Crystal record: Sm4Co4Al3Sn (P63mc)

The starting structure is that of LiGdSn (P63mc), with Gd replaced by Sm, Li replaced by Co, and the Sn on one of its sites replaced by Al.

VASP relaxed the atoms and the lattice in PBE, with PBE PAW potentials (Al, Co, Sn_d, Sm_3), a 520 eV cutoff, Gaussian smearing of 0.1 eV and 4×4×4 k-points along the computed cell's own vectors. The spins are collinear and spin–orbit coupling is left out, so no moment has an orbital part. An atom's moment is the part within a sphere round it, so the atoms' moments needn't add up to the cell's.

Computing times, on virtual CPUs of a shared Intel Xeon server
Method | k-points | Work | Runs | Total CPU time
PBE (VASP) | 4×4×4 | 1 cell of 24 atoms, relaxed | 4 | 5.4 h
A total includes any relaxation, mostly from another method's geometry, and further runs for band edges, spin states, other properties or references, whose cells and meshes can differ.

A machine-learned potential finds that the relaxed structure, once disturbed, distorts and gains about 80 meV per atom or more. The 4f electrons of Sm are frozen in the core, as in Sm³⁺, so no computed moment includes theirs. By Hund's rules the free ion has 0.71 μB, from spin and orbit together, and a crystal's field can lower that. The PBE formation energy is against the pure elements, each relaxed by the same method, and has no fitted corrections. In a test on known compounds, such values lay typically 0.05 eV per atom from measured enthalpies, and over 0.18 in one case of ten. It doesn't show whether the crystal is stable against other compounds.

The crystal is hexagonal (P63mc). Its 24-atom cell in fractional coordinates:
a, b, c = 8.759, 8.759, 7.107 Å; α, β, γ = 90°, 90°, 120°
Al 0.168 0.336 0.2923
Al 0.664 0.832 0.2923
Al 0.168 0.832 0.2923
Al 0.832 0.664 0.7923
Al 0.336 0.168 0.7923
Al 0.832 0.168 0.7923
Co 0.1632 0.3264 0.7399
Co 0.6736 0.8368 0.7399
Co 0.1632 0.8368 0.7399
Co 0.8368 0.6736 0.2399
Co 0.3264 0.1632 0.2399
Co 0.8368 0.1632 0.2399
Co 0.3333 0.6667 0.2719
Co 0.6667 0.3333 0.7719
Sn 0.3333 0.6667 0.6467
Sn 0.6667 0.3333 0.1467
Sm 0.5272 0.0543 0.4935
Sm 0.9457 0.4728 0.4935
Sm 0.5272 0.4728 0.4935
Sm 0.4728 0.9457 0.9935
Sm 0.0543 0.5272 0.9935
Sm 0.4728 0.5272 0.9935
Sm 0 0 0.533
Sm 0 0 0.033

Spin moments in μB, without the 4f electrons of Sm, in the same order of atoms:
PBE: 0.00 0.00 0.00 0.00 0.00 0.00 0.00 0.00 0.00 0.00 0.00 0.00 0.00 0.00 0.00 0.00 0.00 0.00 0.00 0.00 0.00 0.00 0.00 0.00

Property | Method and value
Net spin moment of the 24-atom cell, without the 4f electrons of Sm | PBE gives 0.00 μB
Formation energy | PBE gives −0.317 eV/atom
Volume | PBE gives 19.67 Å³ per atom

In PBE the state given has no atom with a moment of 0.1 μB or more, and no gap or one of under 0.1 eV. Its spins started with sizes of 2.5 μB on Co. The crystal was first relaxed from a start with parallel spins, and two other patterns of signs were then tried at that geometry. Both ended with much the same moments as the first. An order that wasn't tried may lie lower. The relaxation kept the symmetry of the atoms and their starting spins. Any distortions of under 0.02 Å were then averaged out.